Crystal record: Sr3IrO6 (Fm-3m)

Sr3IrO6 was derived from Ba3IrO6 (Fm-3m) by replacing Ba by Sr.

Method
r2SCAN: meta-GGA DFT (VASP), gave the structure
HSE06: hybrid DFT (VASP), at the r2SCAN geometry
PBEsol: plane-wave DFT (VASP), relaxed for itself
PBEsol+SOC: plane-wave DFT (VASP), at the r2SCAN geometry

Computing times, on virtual CPUs of a shared Intel Xeon server
Method | k-points | One run
r2SCAN (VASP) | 6×6×6 | not given
r2SCAN (GPAW) | 6×6×6 | 3.2 min on 8 CPUs
PBEsol (VASP) | 6×6×6 | not given
PBEsol+SOC (VASP) | 6×6×6 | not given
TPSS (VASP) | 6×6×6 | not given
r2SCAN-L (VASP) | 6×6×6 | not given
HSE06 (VASP) | 6×6×6 | not given
One run is the wall time to compute the 10-atom cell from scratch, at fixed geometry with those k-points, plus any analysis of its bands, orbitals and charges, which differs between methods. HSE06 (VASP) takes its exact exchange from every second k-point along each axis.

A machine-learned potential finds that this structure, once disturbed, distorts and gains at least 90 meV per atom. The density of states is a broadened average over interpolated bands, and can be 20% or more from the value at the Fermi level itself. The spins were started parallel, and another order may lie lower.

Structure
The crystal is cubic, Fm-3m (No. 225), with a = 8.483 Å. Its sites are O 24e (0, 0, 0.274); Sr 4a (0, 0, 0), 8c (1/4, 1/4, 1/4); Ir 4b (0, 0, 1/2).

Stability
At 0 K, the machine-learned potential MACE-MPA-0 finds it unstable, with imaginary vibration at the zone centre (down to 188i cm⁻¹).

Properties
Property | r2SCAN | HSE06 | PBEsol | PBEsol+SOC
Band gap (eV) | 0.34 | 1.47 | 0.00 | 0.00
Formation energy (eV/atom) | −2.191 | n/a | n/a | n/a
Spin moment per atom (μB) | 0.30 | 0.30 | 0.21 | 0.01
Volume per atom (Å³) | 15.26 | n/a | n/a | n/a
Density of states at E_F (states/eV per atom) | n/a | n/a | 0.47 | 0.54

In r2SCAN the valence edge is mainly O p and Ir d; the conduction edge is mainly Ir d. TPSS in the program VASP disagrees on the density of states at E_F, giving 0.24 states/eV per atom.